Crystal record: Hg4Se3Te (R3m)

Hg4Se3Te was derived from Cd4Se3Te (R3m) by replacing Cd by Hg.

VASP relaxed the cell in r2SCAN, with PBE PAW potentials (Se, Te, Hg), a 500 eV cutoff, Gaussian smearing of 0.1 eV. A copy was also relaxed with PBEsol (Quantum ESPRESSO) and the machine-learned potential PET-MAD-S 1.6.

Computing times, on virtual CPUs of a shared Intel Xeon server
Method | k-points | One run
r2SCAN (VASP) | 7×7×7 | not given
PBEsol (Quantum ESPRESSO) | 7×7×7 | 2.2 min on 8 CPUs
r2SCAN+rVV10 (VASP) | 7×7×7 | not given
B3LYP (VASP) | 4×4×4 | not given
HSE06 (VASP) | 4×4×4 | not given
PET-MAD-S 1.6 | n/a | under 1 s on 1 CPU
One run is the wall time to compute the 8-atom cell from scratch, at fixed geometry with those k-points, plus any analysis of its bands, orbitals and charges, which differs between methods.

The crystal is trigonal (R3m). Its primitive cell in POSCAR format:
Hg4Se3Te
1.0
-2.2241 3.8522 0
2.2241 3.8522 0
-2.2241 -1.2841 -14.5241
Se Hg Te
3 4 1
Direct
0.939 0.122 0.1829
0.4437 0.1126 0.6689
0.1913 0.6173 0.426
0.0001 0.9997 0.9996
0.7573 0.4854 0.7281
0.5054 0.9892 0.4838
0.2529 0.4941 0.2412
0.6922 0.6157 0.9235

Method | Formation energy (eV/atom) | Volume per atom (Å³) | Bulk modulus (GPa)
r2SCAN | −0.217 | 31.11 | n/a
PBEsol | −0.164 | 30.34 | n/a
PET-MAD-S 1.6 | −0.237 | 31.18 | 44

It has no band gap in r2SCAN.

At 0 K, PET-MAD-S 1.6 finds no imaginary vibration in a supercell of 32 atoms.